Relaxed structures: CuPN2

Films of CuPN2 with (110) faces were cut to different thicknesses. Each has the bulk's composition, and bare surfaces. Indices refer to the conventional cell of the ordered crystal (I-42d). The in-plane lattice was held at the bulk's, and all atoms relaxed.

The (110) surface of CuPN2 (I-42d), 4.6 Å film, relaxed in r2SCAN (VASP):
12
Lattice="4.9652 0.072 0 -1.0298 4.8578 0 0 0 16.5617" pbc="T T F"
N 0.444 1.762 6.24
Cu 4.525 0.209 6.376
P 1.617 2.359 7.037
N 2.019 3.935 6.974
N 2.731 1.549 7.886
Cu -0.39 2.329 8.281
P 1.549 4.817 8.281
N 0.032 4.317 8.676
P 0.025 0.366 9.525
N 2.513 4.554 9.588
Cu 1.736 2.864 10.186
N 0.348 1.642 10.322

The (110) surface of CuPN2 (I-42d), 4.6 Å film, relaxed in LDA (GPAW):
12
Lattice="4.959 0.0002 0 -1.0984 4.8358 0 0 0 16.5617" pbc="T T F"
N 0.412 1.721 6.271
Cu 4.53 0.134 6.465
N 1.96 3.906 6.966
P 1.593 2.324 7.061
N 2.725 1.534 7.918
Cu -0.415 2.311 8.281
P 1.466 4.768 8.281
N -0.061 4.257 8.644
P 0.017 0.35 9.501
N 2.416 4.478 9.596
Cu 1.705 2.807 10.097
N 0.343 1.635 10.291

The (110) surface of CuPN2 (I-42d), 6.2 Å film, relaxed in r2SCAN (VASP):
16
Lattice="4.9652 0.072 0 -1.0298 4.8578 0 0 0 18.1075" pbc="T T F"
N 0.524 1.79 6.147
Cu 4.613 0.226 6.351
N 2.062 4.022 6.922
P 1.636 2.441 7.011
Cu -0.446 2.632 7.777
N 2.745 1.646 7.911
P 1.577 4.888 8.247
N 0.033 4.466 8.578
N 2.515 4.502 9.529
P -0.906 4.852 9.861
N 0.262 1.61 10.197
Cu 2.037 2.668 10.331
P 4.119 2.477 11.096
N -0.421 3.986 11.186
Cu 2.131 0.19 11.756
N 3.007 1.826 11.961

The (110) surface of CuPN2 (I-42d), 6.2 Å film, relaxed in LDA (GPAW):
16
Lattice="4.959 0.0002 0 -1.0984 4.8358 0 0 0 18.1075" pbc="T T F"
N 0.474 1.753 6.213
Cu 4.653 0.126 6.493
N 2.003 3.992 6.936
P 1.605 2.41 7.055
Cu -0.481 2.592 7.819
N 2.727 1.631 7.968
P 2.594 0.004 8.261
N -0.063 4.416 8.551
N 2.416 4.416 9.557
P 0.115 0.004 9.846
N 0.247 1.631 10.139
Cu 1.998 2.593 10.289
P 4.085 2.411 11.052
N -0.477 3.992 11.171
Cu 2.173 0.126 11.615
N 2.954 1.753 11.895

The (110) surface of CuPN2 (I-42d), 7.7 Å film, relaxed in r2SCAN (VASP):
20
Lattice="4.9652 0.072 0 -1.0298 4.8578 0 0 0 19.6532" pbc="T T F"
N 0.501 1.78 6.134
Cu 4.57 0.233 6.364
N 2.025 4.01 6.938
P 1.589 2.434 7.02
Cu -0.429 2.456 7.938
N 2.687 1.62 7.958
P 1.499 4.85 8.257
N -0.055 4.439 8.532
N 2.424 4.466 9.566
Cu 1.962 2.47 9.827
P -0.974 4.813 9.827
N 0.117 1.576 10.087
N -0.405 4 11.121
P -0.462 2.394 11.396
N 2.951 1.95 11.695
Cu 1.445 4.804 11.715
P 1.914 2.841 12.633
N 0.474 2.066 12.715
Cu 4.721 0.422 13.289
N 2.31 4.047 13.519

The (110) surface of CuPN2 (I-42d), 7.7 Å film, relaxed in LDA (GPAW):
20
Lattice="4.959 0.0002 0 -1.0984 4.8358 0 0 0 19.6532" pbc="T T F"
N 0.452 1.761 6.204
Cu 4.605 0.158 6.53
N 1.978 3.98 6.982
P 1.561 2.403 7.08
N 2.667 1.602 8.035
Cu -0.449 2.405 8.037
P 1.418 4.801 8.295
N -0.147 4.38 8.525
N 2.326 4.386 9.62
Cu 1.94 2.41 9.827
P -1.049 4.796 9.827
N 0.099 1.596 10.033
N -0.443 4.009 11.128
P -0.507 2.39 11.359
N 2.889 1.88 11.619
Cu 1.416 4.741 11.616
P 1.863 2.781 12.573
N 0.417 2.026 12.671
Cu 4.726 0.311 13.123
N 2.243 4.005 13.449

The (110) surface of CuPN2 (I-42d), 9.3 Å film, relaxed in r2SCAN (VASP):
24
Lattice="4.9652 0.072 0 -1.0298 4.8578 0 0 0 21.199" pbc="T T F"
N 0.504 1.815 6.129
Cu 4.576 0.267 6.35
N 2.036 4.038 6.928
P 1.595 2.463 7.015
N 2.7 1.649 7.939
Cu -0.412 2.478 7.952
P 1.516 4.883 8.241
N -0.032 4.467 8.542
N 2.454 4.503 9.548
P 0.08 0.015 9.823
Cu 2.011 2.482 9.828
N 0.12 1.644 10.048
N -0.394 4.072 11.151
Cu 2.526 0.053 11.371
P -0.435 2.444 11.376
N 2.969 2.074 11.651
N 0.483 2.038 12.657
P 2.031 2.454 12.958
Cu 0.102 0.049 13.247
N 2.185 4.078 13.26
P 2.11 0.034 14.184
N 2.551 1.609 14.271
Cu 4.061 2.696 14.849
N -0.011 4.244 15.07

The (110) surface of CuPN2 (I-42d), 9.3 Å film, relaxed in LDA (GPAW):
24
Lattice="4.959 0.0002 0 -1.0984 4.8358 0 0 0 21.199" pbc="T T F"
N 0.461 1.785 6.206
Cu 4.6 0.188 6.508
N 1.984 4.007 6.975
P 1.567 2.429 7.083
N 2.681 1.63 8.024
Cu -0.44 2.441 8.033
P 1.437 4.832 8.288
N -0.122 4.403 8.552
N 2.359 4.417 9.607
P 0.074 0.011 9.839
Cu 1.978 2.433 9.833
N 0.112 1.65 10.024
N -0.437 4.068 11.175
Cu 2.527 0.015 11.366
P -0.475 2.429 11.36
N 2.908 1.999 11.592
N 0.427 1.985 12.647
P 1.986 2.414 12.911
Cu 0.109 0.023 13.166
N 2.132 4.048 13.175
P 2.116 0.011 14.116
N 2.533 1.589 14.224
Cu 4.051 2.606 14.69
N -0.089 4.203 14.993
